Crystal record: NiAgSi4 (P4/mmm)

The starting structure is that of NiSi2 (Fm-3m), with 1/2 of the Ni replaced by Ag in one ordered arrangement.

We optimised the atoms and lattice with plane-wave PBEsol in VASP, keeping the symmetry. For comparison we relaxed it with the machine-learned potential SevenNet-0.

Computing times, on virtual CPUs of a shared server
Method | k-points | One run
PBEsol (VASP) | 10×10×6 | 78 s on 1 CPU
r2SCAN (VASP) | 10×10×6 | 6.2 min on 2 CPUs
SevenNet-0 | n/a | under 1 s on 1 CPU
One run is the wall time to compute the 6-atom cell from scratch, at fixed geometry with those k-points, plus any analysis of its bands, orbitals and charges, which differs between methods.

A machine-learned potential finds that this structure, once disturbed, distorts and gains at least 11 meV per atom. The density of states is a broadened average over interpolated bands, and can be 20% or more from the value at the Fermi level itself. The properties listed below are for a state with no moment on Ni.

Formation energy (eV/atom): PBEsol gives −0.002, SevenNet-0 gives 0.022
Volume per atom (Å³): PBEsol gives 15.37, SevenNet-0 gives 16.56
Density of states at E_F (states/eV per atom): PBEsol gives 0.37
Highest phonon at Γ (cm⁻¹): PBEsol gives 343, SevenNet-0 gives 342

It has no band gap in PBEsol.

At 0 K, PBEsol finds no imaginary vibration at the zone centre, though SevenNet-0 finds it unstable against strain.

The crystal is tetragonal (P4/mmm). Its primitive cell in POSCAR format:
NiAgSi4
1.0
-3.7628 0 0
0 -3.7628 0
0 0 6.5138
Si Ni Ag
4 1 1
Direct
0.5 0 0.2152
0.5 0 0.7848
0 0.5 0.7848
0 0.5 0.2152
0 0 0
0.5 0.5 0.5